Relaxed structures: Al2PAs

The amount of Sb in Al2PAs was varied, by putting it in place of one As atom in cells of 72, 32 and 16 atoms. In each cell the atoms and the lattice relaxed.

Al2PAs (R-3m), relaxed in r2SCAN:
{"group": "R-3m", "cell": {"a": 3.626, "c": 36.07}, "sites": [["Al", "3a", 0, 0, 0], ["Al", "3b", 0, 0, 0.5], ["Al", "6c", 0, 0, 0.2542], ["As", "6c", 0, 0, 0.1238], ["P", "6c", 0, 0, 0.3738]]}

Al2PAs (R-3m), relaxed in PBEsol:
{"group": "R-3m", "cell": {"a": 3.61, "c": 36.126}, "sites": [["Al", "3a", 0, 0, 0], ["Al", "3b", 0, 0, 0.5], ["Al", "6c", 0, 0, 0.2546], ["As", "6c", 0, 0, 0.1236], ["P", "6c", 0, 0, 0.3736]]}

Al2PAs (R-3m), relaxed in HSE06:
{"group": "R-3m", "cell": {"a": 3.616, "c": 36.019}, "sites": [["Al", "3a", 0, 0, 0], ["Al", "3b", 0, 0, 0.5], ["Al", "6c", 0, 0, 0.2542], ["As", "6c", 0, 0, 0.1238], ["P", "6c", 0, 0, 0.3737]]}

Sb substituting for As in Al2PAs (R-3m), 5.56% Sb, relaxed in r2SCAN:
72
Lattice="-5.4534 9.4455 0 -5.4586 -9.4485 -0.0103 1.8305 1.0569 12.0681" pbc="T T T"
Al -5.44 -3.145 0.022
Al -7.265 0.003 0.047
Al -3.643 -0.013 -0.002
Al -0.002 -0.005 0.012
Al -5.469 3.148 -0.002
Al -1.816 3.15 0.016
Al -9.079 3.158 0.022
Al -3.641 6.298 0.012
P -1.826 -1.056 1.45
P -9.089 -1.049 1.448
P -5.463 5.244 1.45
P -5.453 -7.354 1.464
P -7.277 -4.194 1.464
P -3.623 -4.191 1.48
P -5.451 -1.037 1.47
P -7.259 2.095 1.47
P -3.651 2.09 1.454
Al -5.456 -5.249 2.849
Al -1.834 1.044 2.842
Al -3.648 4.187 2.842
Al -5.459 7.343 2.788
Al -7.271 -2.09 2.852
Al -3.631 -2.084 2.865
Al -9.081 1.045 2.852
Al -5.445 1.054 2.896
Al -7.256 4.195 2.865
As 0.002 -0.045 4.44
As -3.674 6.321 4.44
As -3.628 -6.301 4.46
As -5.453 -3.14 4.46
As -1.769 -3.12 4.455
As -7.279 -0.004 4.483
As -3.619 -0.001 4.501
As -1.825 3.144 4.457
As -5.446 3.163 4.501
Al -3.533 -4.139 5.9
Al 0.002 1.982 5.906
Al -1.918 5.307 5.906
Al -5.453 -1.052 6.029
Al -1.805 -1.046 6.044
Al -7.274 2.1 6.029
Al -3.626 2.105 6.044
Al -5.444 5.257 6.044
Al -3.633 8.397 6.035
Sb -5.45 -5.246 7.562
As -7.265 -2.113 7.573
As -3.637 -2.114 7.572
As -5.455 1.048 7.572
As -9.098 1.062 7.573
As -1.798 1.064 7.583
As -7.285 4.205 7.572
As -3.613 4.208 7.583
As -5.442 7.353 7.586
Al -1.817 -3.148 9.19
Al -7.262 0.005 9.198
Al -3.635 -0.001 9.185
Al 0.012 0.011 9.205
Al -5.454 3.149 9.185
Al -3.621 6.302 9.205
Al -3.545 -6.334 9.307
Al -5.441 -3.052 9.307
Al -1.886 3.109 9.309
P -3.617 -4.187 10.628
P -5.442 -1.015 10.621
P -1.819 -1.045 10.586
P -7.235 2.092 10.621
P -3.658 2.086 10.606
P 0.011 2.1 10.625
P -5.45 5.244 10.586
P -1.811 5.257 10.625
P -3.621 8.404 10.599
Al 0.001 -2.099 12.044

Sb substituting for As in Al2PAs (R-3m), 5.56% Sb, relaxed in PBEsol:
72
Lattice="-5.4464 9.4335 0 -5.4259 -9.4217 -0.0178 1.8308 1.057 12.0309" pbc="T T T"
Al -5.417 -3.126 0.018
Al -7.233 0.017 0.043
Al -1.816 3.144 0.02
Al -9.047 3.161 0.018
Al -3.633 6.292 0.007
Al -5.445 9.431 0.007
P -5.422 -7.333 1.446
P -7.246 -4.174 1.446
P -9.05 -1.032 1.424
P -1.824 -1.049 1.423
P -3.643 2.09 1.44
P -5.451 5.234 1.423
P -3.599 -4.174 1.467
P -5.424 -1.024 1.462
P -7.229 2.104 1.462
Al -5.451 7.334 2.745
Al -5.426 -5.229 2.824
Al -7.243 -2.073 2.831
Al -3.608 -2.073 2.849
Al -1.827 1.041 2.824
Al -9.048 1.053 2.831
Al -7.23 4.201 2.849
Al -3.643 4.186 2.824
Al -5.422 1.062 2.882
As -3.602 -6.284 4.435
As -5.428 -3.122 4.435
As -1.736 -3.099 4.429
As 0.005 -0.064 4.414
As -1.82 3.142 4.439
As -3.684 6.325 4.414
As -7.25 0.007 4.464
As -3.598 0.007 4.487
As -5.424 3.17 4.487
Al -3.509 -4.122 5.866
Al 0.003 1.974 5.882
Al -1.92 5.305 5.882
Al -5.429 -1.043 6.007
Al -1.79 -1.04 6.038
Al -7.249 2.109 6.007
Al -3.607 2.11 6.03
Al -5.427 5.259 6.038
Al -3.626 8.388 6.032
Sb -5.416 -5.224 7.529
As -3.623 -2.113 7.549
As -5.435 1.055 7.546
As -7.272 4.208 7.549
As -7.225 -2.106 7.553
As -9.067 1.084 7.553
As -1.779 1.076 7.567
As -3.589 4.211 7.567
As -5.426 7.349 7.581
Al -3.615 0.005 9.148
Al -5.434 3.156 9.148
Al -1.806 -3.139 9.17
Al -7.232 0.017 9.167
Al 0.019 0.017 9.191
Al -3.607 6.297 9.191
Al -3.522 -6.307 9.282
Al -5.408 -3.041 9.282
Al -1.867 3.115 9.287
P -3.593 -4.171 10.604
P -5.411 -0.993 10.592
P -1.809 -1.037 10.553
P -7.197 2.099 10.592
P -3.648 2.087 10.569
P 0.016 2.102 10.599
P -5.433 5.241 10.553
P -1.802 5.252 10.599
P -3.612 8.396 10.575
Al 0.007 -2.092 11.997
Al -1.809 1.052 12.016
Al -3.625 4.197 12.016

Sb substituting for As in Al2PAs (R-3m), 5.56% Sb, relaxed in HSE06:
72
Lattice="-5.4316 9.4079 0 -5.4475 -9.417 -0.012 1.8274 1.0551 12.0739" pbc="T T T"
Al -5.423 -3.135 0.028
Al -0.002 -0.002 0.013
Al -9.047 3.143 0.028
Al -1.808 3.137 0.023
Al -3.624 6.271 0.013
Al -7.238 0.003 0.053
P -1.827 -1.055 1.439
P -9.061 -1.05 1.441
P -5.448 5.218 1.439
P -5.44 -7.331 1.462
P -7.258 -4.181 1.462
P -3.611 -4.175 1.48
P -5.433 -1.035 1.475
P -7.234 2.084 1.475
P -3.645 2.077 1.452
Al -5.442 -5.233 2.842
Al -1.83 1.037 2.837
Al -3.638 4.169 2.837
Al -5.442 7.311 2.765
Al -7.251 -2.087 2.851
Al -3.617 -2.079 2.866
Al -9.054 1.036 2.851
Al -5.425 1.049 2.907
Al -7.23 4.179 2.866
As 0 -0.059 4.43
As -1.821 3.13 4.447
As -3.672 6.301 4.43
As -3.623 -6.278 4.457
As -5.438 -3.135 4.457
As -1.752 -3.102 4.45
As -7.26 -0.01 4.487
As -3.604 -0.006 4.511
As -5.429 3.153 4.511
Al -3.519 -4.123 5.886
Al -0.001 1.971 5.889
Al -1.914 5.286 5.889
Al -5.437 -1.057 6.032
Al -7.254 2.092 6.032
Al -3.619 8.363 6.042
Al -1.795 -1.043 6.057
Al -3.609 2.098 6.051
Al -5.421 5.239 6.057
Sb -5.435 -5.228 7.563
As -7.235 -2.125 7.579
As -3.63 -2.121 7.578
As -5.44 1.041 7.576
As -9.079 1.069 7.579
As -1.78 1.073 7.59
As -7.274 4.189 7.578
As -3.582 4.194 7.59
As -5.418 7.325 7.598
Al -1.816 -3.139 9.196
Al -7.237 0.003 9.204
Al -3.624 -0.003 9.182
Al 0.014 0.015 9.214
Al -5.436 3.135 9.182
Al -3.601 6.276 9.214
Al -3.538 -6.305 9.326
Al -5.419 -3.048 9.326
Al -1.872 3.101 9.324
P -3.603 -4.171 10.646
P -5.42 -1.008 10.629
P -1.815 -1.039 10.586
P -7.204 2.082 10.629
P -3.648 2.075 10.604
P 0.014 2.096 10.636
P -5.428 5.22 10.586
P -1.799 5.236 10.636
P -3.603 8.373 10.606
Al -0.004 -2.093 12.041
Al -1.811 1.041 12.067
Al -3.626 4.183 12.067

Sb substituting for As in Al2PAs (R-3m), 12.5% Sb, relaxed in r2SCAN:
{"group": "R3m", "cell": {"a": 7.284, "c": 36.454}, "sites": [["Al", "3a", 0, 0, 0.2536], ["Al", "3a", 0, 0, 0.4988], ["Al", "3a", 0, 0, 0.7462], ["Al", "3a", 0, 0, 0.9997], ["Al", "9b", 0.0052, 0.5026, 0.2548], ["Al", "9b", 0.0168, 0.5084, 0.5039], ["Al", "9b", 0.169, 0.3379, 0.3321], ["Al", "9b", 0.1723, 0.3447, 0.0761], ["As", "3a", 0, 0, 0.879], ["As", "9b", 0.1675, 0.3351, 0.4572], ["As", "9b", 0.1691, 0.3381, 0.2098], ["P", "3a", 0, 0, 0.3723], ["P", "3a", 0, 0, 0.6264], ["P", "9b", 0.0027, 0.5013, 0.3731], ["P", "9b", 0.167, 0.334, 0.9594], ["Sb", "3a", 0, 0, 0.1244]]}

Sb substituting for As in Al2PAs (R-3m), 12.5% Sb, relaxed in PBEsol:
{"group": "R3m", "cell": {"a": 7.244, "c": 36.539}, "sites": [["Al", "3a", 0, 0, 0.0012], ["Al", "3a", 0, 0, 0.2555], ["Al", "3a", 0, 0, 0.5026], ["Al", "3a", 0, 0, 0.7468], ["Al", "9b", 0.0001, 0.5001, 0.0007], ["Al", "9b", 0.0074, 0.5037, 0.2573], ["Al", "9b", 0.1712, 0.3424, 0.0775], ["Al", "9b", 0.1778, 0.3555, 0.8294], ["As", "3a", 0, 0, 0.119], ["As", "9b", 0.0046, 0.5023, 0.8768], ["As", "9b", 0.0075, 0.5037, 0.1239], ["P", "3a", 0, 0, 0.3722], ["P", "3a", 0, 0, 0.6271], ["P", "9b", 0.0029, 0.5015, 0.3741], ["P", "9b", 0.1668, 0.3335, 0.9607], ["Sb", "3a", 0, 0, 0.8746]]}

Sb substituting for As in Al2PAs (R-3m), 12.5% Sb, relaxed in HSE06:
{"group": "R3m", "cell": {"a": 7.26, "c": 36.44}, "sites": [["Al", "3a", 0, 0, 0.2528], ["Al", "3a", 0, 0, 0.4981], ["Al", "3a", 0, 0, 0.7456], ["Al", "3a", 0, 0, 0.999], ["Al", "9b", 0.0078, 0.5039, 0.2551], ["Al", "9b", 0.0198, 0.5099, 0.5046], ["Al", "9b", 0.168, 0.3359, 0.3321], ["Al", "9b", 0.1713, 0.3427, 0.076], ["As", "3a", 0, 0, 0.8803], ["As", "9b", 0.1686, 0.3371, 0.457], ["As", "9b", 0.1701, 0.3403, 0.2095], ["P", "3a", 0, 0, 0.3728], ["P", "3a", 0, 0, 0.627], ["P", "9b", 0.0018, 0.5009, 0.3729], ["P", "9b", 0.1678, 0.3355, 0.9593], ["Sb", "3a", 0, 0, 0.1251]]}

Sb substituting for As in Al2PAs (R-3m), 25% Sb, relaxed in r2SCAN:
16
Lattice="1.8245 -3.1602 0 -1.8245 -3.1602 0 0 -2.1068 -24.7201" pbc="T T T"
P 0 -6.32 -23.374
Al 0 -4.214 -22.052
As 0 -2.107 -20.355
Al 0 -6.32 -19.004
Sb 0 -4.214 -16.967
Al 0 -2.107 -14.89
P 0 -6.32 -13.651
Al 0 -4.214 -12.05
P 0 -2.107 -10.695
Al 0 -6.32 -9.228
As 0 -4.214 -7.677
Al 0 -2.107 -6.124
As 0 -6.32 -4.592
Al 0 -4.214 -2.998
P 0 -2.107 -1.582
Al 0 -6.32 -0.162

Sb substituting for As in Al2PAs (R-3m), 25% Sb, relaxed in PBEsol:
16
Lattice="1.8137 -3.1415 0 -1.8137 -3.1415 0 0 -2.0943 -24.7413" pbc="T T T"
P 0 -6.283 -23.406
Al 0 -4.189 -22.073
As 0 -2.094 -20.386
Al 0 -6.283 -18.987
Sb 0 -4.189 -16.97
Al 0 -2.094 -14.905
P 0 -6.283 -13.645
Al 0 -4.189 -12.086
P 0 -2.094 -10.706
Al 0 -6.283 -9.275
As 0 -4.189 -7.691
Al 0 -2.094 -6.132
As 0 -6.283 -4.588
Al 0 -4.189 -2.978
P 0 -2.094 -1.579
Al 0 -6.283 -0.152

Sb substituting for As in Al2PAs (R-3m), 25% Sb, relaxed in HSE06:
16
Lattice="1.8193 -3.1511 0 -1.8193 -3.1511 0 0 -2.1007 -24.7126" pbc="T T T"
P 0 -6.302 -23.374
Al 0 -4.201 -22.057
As 0 -2.101 -20.359
Al 0 -6.302 -19.016
Sb 0 -4.201 -16.961
Al 0 -2.101 -14.869
P 0 -6.302 -13.639
Al 0 -4.201 -12.032
P 0 -2.101 -10.688
Al 0 -6.302 -9.215
As 0 -4.201 -7.674
Al 0 -2.101 -6.121
As 0 -6.302 -4.589
Al 0 -4.201 -3
P 0 -2.101 -1.582
Al 0 -6.302 -0.171
